In2GaTe2Se (P3m1)

The starting structure is that of InTe (Fm-3m), with 1/3 of the Te replaced by Se and 1/3 of the In replaced by Ga in one ordered arrangement.

How was it computed?
VASP relaxed the cell in PBEsol, with PBE PAW potentials (Ga_d, Se, In_d, Te), a 450 eV cutoff, Gaussian smearing of 0.1 eV. A copy was also relaxed with the machine-learned potential PET-OMAD-S.

Computing times, on virtual CPUs of a shared server
Method | k-points | One run
PBEsol (VASP) | 9×9×3 | 84 s on 1 CPU
PET-OMAD-S | n/a | under 1 s on 1 CPU
One run is the wall time to compute the 6-atom cell from scratch, at fixed geometry with those k-points, plus any analysis of its bands, orbitals and charges, which differs between methods.

The density of states is a broadened average over interpolated bands, and can be 20% or more from the value at the Fermi level itself.

Where are the atoms?
Trigonal, P3m1 (No. 156), with a = 4.219 Å, c = 10.187 Å
Ga 1b (1/3, 2/3, 0.6816)
Se 1c (2/3, 1/3, 0.8276)
In 1a (0, 0, 0.9773), 1c (2/3, 1/3, 0.3403)
Te 1b (1/3, 2/3, 0.1613), 1a (0, 0, 0.5119)

What is known of its stability?
At 0 K, PBEsol finds no imaginary vibration at the zone centre.

What does the calculation predict?
Property | Method and value
Formation energy (eV/atom) | PBEsol gives −0.301, PET-OMAD-S gives −0.307
Volume per atom (Å³) | PBEsol gives 26.17, PET-OMAD-S gives 26.08
Bulk modulus (GPa) | PBEsol gives 50, PET-OMAD-S gives 47
Density of states at E_F (states/eV per atom) | PBEsol gives 0.39
Shear modulus (GPa) | PBEsol gives 19, PET-OMAD-S gives 19
Highest phonon at Γ (cm⁻¹) | PBEsol gives 131, PET-OMAD-S gives 126

It has no band gap in PBEsol.